Relaxed structures: RuCu2O5

In RuCu2O5, every Cu atom was replaced by Ag or Au. Each began in the structure of RuCu2O5, and the atoms and the lattice relaxed within its symmetry.

RuCu2O5 (I4mm), unstable to distortion according to a learned potential, relaxed in r2SCAN+D3(BJ) (VASP):
{"group": "I4mm", "cell": {"a": 5.385, "c": 8.83}, "sites": [["Cu", "4b", 0, 0.5, 0.2093], ["O", "2a", 0, 0, 0.413], ["O", "8c", 0.2269, 0.2269, 0.6882], ["Ru", "2a", 0, 0, 0.6011]]}

RuCu2O5 (I4mm), unstable to distortion according to a learned potential, relaxed in vdW-DF2 (SIESTA):
{"group": "I4mm", "cell": {"a": 5.602, "c": 8.748}, "sites": [["Cu", "4b", 0, 0.5, 0.2161], ["O", "2a", 0, 0, 0.4038], ["O", "8c", 0.2251, 0.2251, 0.6875], ["Ru", "2a", 0, 0, 0.5995]]}

RuAg2O5 (I4mm), relaxed in rev-vdW-DF2 (VASP):
{"group": "I4mm", "cell": {"a": 6.053, "c": 6.578}, "sites": [["Ag", "4b", 0, 0.5, 0.1881], ["O", "2a", 0, 0, 0.0566], ["O", "8c", 0.2054, 0.2054, 0.7007], ["Ru", "2a", 0, 0, 0.802]]}

RuAg2O5 (I4mm), relaxed in vdW-DF2 (SIESTA):
{"group": "I4mm", "cell": {"a": 6.302, "c": 6.744}, "sites": [["Ag", "4b", 0, 0.5, 0.2173], ["O", "2a", 0, 0, 0.3472], ["O", "8c", 0.2025, 0.2025, 0.7003], ["Ru", "2a", 0, 0, 0.6024]]}

RuAu2O5 (I4mm), relaxed in rev-vdW-DF2 (VASP):
{"group": "I4mm", "cell": {"a": 6.109, "c": 6.037}, "sites": [["Au", "4b", 0, 0.5, 0.2196], ["O", "2a", 0, 0, 0.3182], ["O", "8c", 0.2032, 0.2032, 0.7082], ["Ru", "2a", 0, 0, 0.5952]]}

RuAu2O5 (I4mm), relaxed in vdW-DF2 (SIESTA):
{"group": "I4mm", "cell": {"a": 6.294, "c": 6.691}, "sites": [["Au", "4b", 0, 0.5, 0.2174], ["O", "2a", 0, 0, 0.3431], ["O", "8c", 0.203, 0.203, 0.702], ["Ru", "2a", 0, 0, 0.5993]]}

RuAu2O5 (I4mm), held on the lattice of RuCu2O5, relaxed in r2SCAN+D3(BJ) (VASP):
{"group": "I4mm", "cell": {"a": 5.385, "c": 8.826}, "sites": [["Au", "4b", 0, 0.5, 0.2418], ["O", "2a", 0, 0, 0.3901], ["O", "8c", 0.2192, 0.2192, 0.6831], ["Ru", "2a", 0, 0, 0.5793]]}

RuAu2O5 (I4mm), held on the lattice of RuCu2O5, relaxed in rev-vdW-DF2 (VASP):
{"group": "I4mm", "cell": {"a": 5.424, "c": 9.067}, "sites": [["Au", "4b", 0, 0.5, 0.2402], ["O", "2a", 0, 0, 0.3955], ["O", "8c", 0.2188, 0.2188, 0.6822], ["Ru", "2a", 0, 0, 0.5808]]}

RuAu2O5 (I4mm), held on the lattice of RuCu2O5, relaxed in vdW-DF2 (SIESTA):
{"group": "I4mm", "cell": {"a": 5.601, "c": 8.75}, "sites": [["Au", "4b", 0, 0.5, 0.2536], ["O", "2a", 0, 0, 0.3841], ["O", "8c", 0.2198, 0.2198, 0.6785], ["Ru", "2a", 0, 0, 0.5801]]}
